Relaxed structures: RbLiSe

One point defect at a time was put into RbLiSe: Li vacancy; Li-on-Se antisite; H interstitial. The perfect cell has 24 atoms. Its lattice was held, and the atoms relaxed.

A neutral Li vacancy in RbLiSe (P4/nmm), 24-atom cell, spin-polarized, relaxed in PBEsol (VASP):
{"group": "I-4m2", "cell": {"a": 9.123, "c": 14.872}, "sites": [["Li", "2b", 0, 0, 0.5], ["Li", "4f", 0, 0.5, 0.003], ["Li", "8g", 0.247, 0.247, 0.5], ["Rb", "8i", 0, 0.2385, 0.1599], ["Rb", "8i", 0, 0.2478, 0.6722], ["Se", "8i", 0, 0.2482, 0.4069], ["Se", "8i", 0, 0.2642, 0.9103]]}

A neutral Li-on-Se antisite in RbLiSe (P4/nmm), 24-atom cell, spin-polarized, relaxed in PBEsol (VASP):
{"group": "I4mm", "cell": {"a": 9.123, "c": 14.872}, "sites": [["Li", "2a", 0, 0, 0.1051], ["Li", "8d", 0, 0.2522, 0.4994], ["Li", "8d", 0, 0.265, 0.9934], ["Rb", "2a", 0, 0, 0.3441], ["Rb", "2a", 0, 0, 0.8328], ["Rb", "4b", 0, 0.5, 0.3245], ["Rb", "8c", 0.2412, 0.2412, 0.6723], ["Se", "2a", 0, 0, 0.5872], ["Se", "4b", 0, 0.5, 0.0898], ["Se", "8c", 0.2478, 0.2478, 0.9105]]}

A neutral H interstitial in RbLiSe (P4/nmm), 24-atom cell, spin-polarized, relaxed in PBEsol (VASP):
{"group": "I-4m2", "cell": {"a": 9.123, "c": 14.872}, "sites": [["H", "2c", 0, 0.5, 0.25], ["Li", "2a", 0, 0, 0], ["Li", "2b", 0, 0, 0.5], ["Li", "4f", 0, 0.5, 0.0014], ["Li", "8g", 0.2497, 0.2497, 0.5], ["Rb", "8i", 0, 0.2455, 0.3316], ["Rb", "8i", 0, 0.2506, 0.8303], ["Se", "8i", 0, 0.2487, 0.09], ["Se", "8i", 0, 0.2517, 0.5897]]}
